Sc3FeO6 (R-3)

Sc3FeO6 was modelled from Sc3VO6 (R-3) by replacing V by Fe.

r2SCAN: meta-GGA DFT (our DFT code), gave the structure
HSE06: hybrid DFT (VASP), at the r2SCAN geometry
PBEsol: plane-wave DFT (our DFT code), relaxed for itself

Computing times, on virtual CPUs of a shared AMD EPYC server
Method | k-points | One run
r2SCAN (our DFT code) | 5×5×5 | 71 s on 2 CPUs
PBEsol (our DFT code) | 5×5×5 | 1.8 min on 1 CPU
r2SCAN (our DFT code, second run) | 5×5×5 | 89 s on 1 CPU
HISS (our DFT code) | 3×3×3 | 1.7 min on 2 CPUs
HSE06 (VASP) | 3×3×3 | not given
PBEsol+DMFT (w2dynamics) | 6×6×6 | not given
One run is the wall time to compute the 20-atom cell from scratch, at fixed geometry with those k-points, plus any analysis of its bands, orbitals and charges, which differs between methods. Semilocal runs correct the energies, forces and stresses of HISS (our DFT code) for a coarse k-mesh, and a single run's time leaves them out. DMFT's k-points and times are for primitive cells, which can have fewer atoms, and one run covers its bands and all the iterations of its loop.

Bulk Sc3FeO6 was computed with parallel spins. At its relaxed geometry under PBEsol, one antiparallel start ends about 20 meV per magnetic atom lower, so the moment, gap and stability given are not the ground state's.

The crystal is trigonal, R-3 (No. 148, hexagonal axes), with a = 8.810 Å, c = 10.270 Å. Its sites are O 18f (0.0244, 0.2103, 0.4001), 18f (0.1878, 0.1604, 0.1230); Sc 18f (0.0425, 0.2673, 0.2052); Fe 3a (0, 0, 0), 3b (0, 0, 1/2). Sc has 6 O at 2.05 to 2.18 Å; Fe has 6 O at 2.00 to 2.03 Å.

Property | r2SCAN | HSE06 | PBEsol
Band gap (eV) | 1.61 | 3.55 | 0.46
Formation energy (eV/atom) | −3.299 | n/a | −3.011
Spin moment per atom (μB) | 0.50 | 0.50 | 0.50
Volume per atom (Å³) | 11.50 | n/a | 11.36
Bulk modulus (GPa) | 187 | n/a | 182
Harmonic-mean hole mass (m_e) | 2.77 | n/a | 2.97

In r2SCAN the valence edge is mainly O p and Fe d; the conduction edge is mainly Fe d. In Quantum ESPRESSO, PBEsol gives a band gap of 0.60 eV (while in our DFT code it gives 0.46 eV). The hybrid HISS in our DFT code disagrees on the band gap, giving 4.67 eV. Dynamical mean-field theory (PBEsol+DMFT in w2dynamics; U = 7.2 eV and J = 0.82 eV on Fe d; a static U of 8 eV on O p) describes the paramagnet at 600 K. Such results depend on U and J, and a gap is typically 0.6 eV off. The paramagnet is an insulator, whose states are 42% Fe d just below the gap and 15% just above. It has a gap of about 3.6 eV and unscreened d moments of up to 4.7 μB.

At 0 K, PBEsol finds no imaginary vibration at the zone centre.